Relaxed structures: GeSi3O8

In GeSi3O8, every Ge atom was replaced by C, Ti or Sn. Each began in the structure of GeSi3O8, and the atoms and the lattice relaxed within its symmetry.

GeSi3O8 (C2/m), relaxed in r2SCAN+D3(BJ) (our DFT code):
{"group": "C2/m", "cell": {"a": 8.442, "b": 5.436, "c": 4.232, "beta": 90.43}, "sites": [["Ge", "2a", 0, 0, 0], ["O", "4i", 0.1538, 0, 0.6792], ["O", "4i", 0.1553, 0.5, 0.6992], ["O", "8j", 0.0994, 0.2615, 0.1981], ["Si", "2b", 0, 0.5, 0], ["Si", "4f", 0.25, 0.25, 0.5]]}

CSi3O8 (C2/m), unstable to distortion according to a learned potential, relaxed in r2SCAN+D3(BJ) (our DFT code):
{"group": "C2/m", "cell": {"a": 8.496, "b": 5.091, "c": 4.19, "beta": 91.72}, "sites": [["C", "2a", 0, 0, 0], ["O", "4i", 0.1476, 0.5, 0.6917], ["O", "4i", 0.1726, 0, 0.7029], ["O", "8j", 0.0868, 0.2255, 0.1873], ["Si", "2b", 0, 0.5, 0], ["Si", "4f", 0.25, 0.25, 0.5]]}

CSi3O8 (C2/m), unstable to distortion according to a learned potential, relaxed in LDA (SIESTA):
{"group": "C2/m", "cell": {"a": 8.398, "b": 5.118, "c": 4.131, "beta": 91.4}, "sites": [["C", "2a", 0, 0, 0], ["O", "4i", 0.1483, 0.5, 0.692], ["O", "4i", 0.1706, 0, 0.7107], ["O", "8j", 0.0868, 0.2262, 0.1912], ["Si", "2b", 0, 0.5, 0], ["Si", "4f", 0.25, 0.25, 0.5]]}

TiSi3O8 (C2/m), held on the lattice of GeSi3O8, relaxed in r2SCAN (our DFT code):
{"group": "C2/m", "cell": {"a": 8.468, "b": 5.444, "c": 4.244, "beta": 90.44}, "sites": [["O", "4i", 0.1547, 0, 0.669], ["O", "4i", 0.1548, 0.5, 0.7062], ["O", "8j", 0.1012, 0.2679, 0.2023], ["Si", "2b", 0, 0.5, 0], ["Si", "4f", 0.25, 0.25, 0.5], ["Ti", "2a", 0, 0, 0]]}

TiSi3O8 (C2/m), held on the lattice of GeSi3O8, relaxed in PBEsol (our DFT code):
{"group": "C2/m", "cell": {"a": 8.488, "b": 5.465, "c": 4.256, "beta": 90.45}, "sites": [["O", "4i", 0.1545, 0, 0.6696], ["O", "4i", 0.1547, 0.5, 0.706], ["O", "8j", 0.101, 0.2672, 0.2018], ["Si", "2b", 0, 0.5, 0], ["Si", "4f", 0.25, 0.25, 0.5], ["Ti", "2a", 0, 0, 0]]}
